Crystal record: Ti4Ir3RhSb4 (P-43m)

This crystal was built from TiRhSb (F-43m) by replacing 75% of the Rh by Ir in an ordered pattern.

How was it computed?
Structure relaxed by r2SCAN in the program VASP. Also run on that structure: evGW@r2SCAN (VASP).

Computing times, on virtual CPUs of a shared Intel Xeon server
Method | k-points | One run
r2SCAN (VASP) | 4×4×4 | 3.5 min on 1 CPU
HSE06 (VASP) | 2×2×2 | 7.1 min on 2 CPUs
evGW@r2SCAN (VASP) | 2×2×2 | 9.5 min on 16 CPUs
One run is the wall time to compute the 12-atom cell from scratch, at fixed geometry with those k-points, plus any analysis of its bands, orbitals and charges, which differs between methods.

The evGW@r2SCAN gap is rough, as its basis and k-mesh aren't fully converged. evGW@r2SCAN tends to overestimate gaps. Spin-orbit coupling is left out of the properties listed below, though the crystal holds Ir and Sb. The thermal expansion is from quasi-harmonic theory to first order, for the perfect crystal. Against 74 measured crystals, r2SCAN's mean coefficient was typically 10% off, and one time in ten 30% or more. PBEsol's was no worse, at 9% and 21%. The phonons were computed in supercells, with k-meshes of their own. The learned potential's expansion is only a rough guide: typically 10% off PBEsol's, and at times a third or more.

Where are the atoms?
Cubic, P-43m (No. 215), with a = 6.132 Å
Ti 4e (0.249, 0.249, 0.249)
Ir 3d (0, 0, 1/2)
Rh 1b (1/2, 1/2, 1/2)
Sb 4e (0.252, 0.252, 0.748)

What is known of its stability?
At 0 K, r2SCAN finds no imaginary vibration at the zone centre.

What does the calculation predict?
Method | Band gap (eV) | Formation energy (eV/atom) | Volume per atom (Å³) | Mean linear thermal expansion coefficient at 300 K (10⁻⁶/K)
r2SCAN | 1.05 | −0.957 | 19.22 | 6.56
evGW@r2SCAN | 1.44 | n/a | n/a | n/a

In r2SCAN the gap is direct in this ordered cell; the valence edge is mainly Ti d; the conduction edge is mainly Ti d. The machine-learned potential PET-OMAD-S disagrees on the mean linear thermal expansion coefficient at 300 K, giving 3.76 × 10⁻⁶/K. G0W0@r2SCAN in the program VASP has no result, as it failed a test of convergence.